Monoclinic IrAsO4 from first principles

This crystal was derived from IrBiO4 (C2/c) by replacing Bi by As.

How was it computed?
We optimised the atoms and lattice with plane-wave r2SCAN in VASP, keeping the symmetry. We then ran the hybrid HSE06 (VASP) on the result. For comparison we relaxed it with the machine-learned potential MACE-MPA-0 and BEEF-vdW (VASP).

Computing times, on virtual CPUs of a shared Intel Xeon server
Method | k-points | One run
r2SCAN (VASP) | 7×7×6 | not given
r2SCAN (GPAW) | 7×7×6 | 7.2 min on 8 CPUs
BEEF-vdW (VASP) | 7×7×6 | not given
HSE06 (VASP) | 8×8×6 | not given
MACE-MPA-0 | n/a | under 1 s on 1 CPU
One run is the wall time to compute the 12-atom cell from scratch, at fixed geometry with those k-points, plus any analysis of its bands, orbitals and charges, which differs between methods. HSE06 (VASP) takes its exact exchange from every second k-point along each axis.

An atom moved by 0.9 Å as the cell relaxed, so its bonds may not be those that it was built with. HSE06 tends to make a metal's bands too wide and its moments too large, so a GGA is often nearer to measurement. BEEF-vdW is a GGA with nonlocal correlation for dispersion forces, fitted with surface chemistry in mind. The density of states is a broadened average over interpolated bands, and can be 20% or more from the value at the Fermi level itself.

Where are the atoms?
Monoclinic, C2/c (No. 15), with a = 11.711 Å, b = 4.689 Å, c = 5.263 Å, β = 100.0°
O 8f (0.0891, 0.415, 0.458), 8f (0.3058, 0.429, 0.213)
Ir 4d (1/4, 3/4, 0)
As 4e (0, 0.675, 1/4)

What is known of its stability?
At 0 K, MACE-MPA-0 finds no imaginary vibration in a supercell of 24 atoms.

What does the calculation predict?
Method | Formation energy (eV/atom) | Volume per atom (Å³) | Bulk modulus (GPa) | Density of states within 0.4 eV of E_F (states/eV per atom)
r2SCAN | −0.947 | 11.86 | n/a | 0.39
HSE06 | n/a | n/a | n/a | 0.24
MACE-MPA-0 | −1.036 | 12.35 | 105 | n/a
BEEF-vdW | −0.852 | 12.43 | n/a | 0.45

It has no band gap in r2SCAN, and the states at the Fermi level are mainly Ir d and O p. It has none in HSE06 either.